Crystal record: C4H7BrClNS2 (Cc)

C4H7BrClNS2 was modelled from C4H7BrINS2 (Cc) by replacing I by Cl. The last HSE06 run on this cell left a force of 0.07 eV/Å, so it isn't at rest in the electronic state that this run found.

Method
We optimised the atoms and lattice with plane-wave HSE06 in our DFT code, keeping the symmetry. For comparison we relaxed it with r2SCAN (our DFT code).

Computing times, on virtual CPUs of a shared Intel Xeon server
Method | k-points | One run
HSE06 (our DFT code) | 4×4×2 | 4.9 min on 4 CPUs
r2SCAN (our DFT code) | 4×4×2 | 1.9 min on 2 CPUs
r2SCAN+SOC (our DFT code) | 4×4×2 | 4.9 min on 4 CPUs
SCAN0 (VASP) | 2×2×1 | not given
One run is the wall time to compute the 32-atom cell from scratch, at fixed geometry with those k-points, plus any analysis of its bands, orbitals and charges, which differs between methods. Semilocal runs correct the energies, forces and stresses of HSE06 (our DFT code) for a coarse k-mesh, and a single run's time leaves them out.

The formation energy's elemental references include the Br2 molecule, diamond-cubic C and the S8 molecule.

Structure
data_C4H7BrClNS2
_symmetry_space_group_name_H-M 'Cc'
_symmetry_Int_Tables_number 9
_cell_length_a 15.564
_cell_length_b 5.862
_cell_length_c 12.727
_cell_angle_alpha 90
_cell_angle_beta 125.06
_cell_angle_gamma 90
loop_
_atom_site_label
_atom_site_fract_x
_atom_site_fract_y
_atom_site_fract_z
H1 0.0047 0.4696 0.4714
H2 0.4013 0.0771 0.4781
H3 0.0362 0.1526 0.6057
H4 0.4886 0.1574 0.1697
H5 0.3515 0.0628 0.2398
H6 0.397 0.2035 0.7218
H7 0.2607 0.1604 0.6549
C1 0.3151 0.6292 0.3686
C2 0.4382 0.0782 0.974
C3 0.4703 0.2411 0.083
C4 0.3409 0.1214 0.7351
N1 0.3611 0.1983 0.8554
S1 0.222 0.4705 0.2391
S2 0.3586 0.4289 0.0243
Br1 0.0762 0.0267 0.9071
Cl1 0.1652 0.2572 0.319

Properties
Property | HSE06 | r2SCAN
Band gap (eV) | 3.53 | 2.53
Formation energy (eV/atom) | −0.135 | −0.158
Volume per atom (Å³) | 14.85 | 13.59
Harmonic-mean hole mass (m_e) | n/a | 3.15

In HSE06 the gap is nearly direct. SCAN0 typically makes a semiconductor's gap 0.7 eV too wide. The hybrid SCAN0 in the program VASP disagrees on the band gap, giving 4.47 eV. PBEsol in our DFT code disagrees on the harmonic-mean hole mass, giving 2.33 m_e.

Stability
At 0 K, the machine-learned potential PET-MAD-S 1.6 finds no imaginary vibration at the zone centre.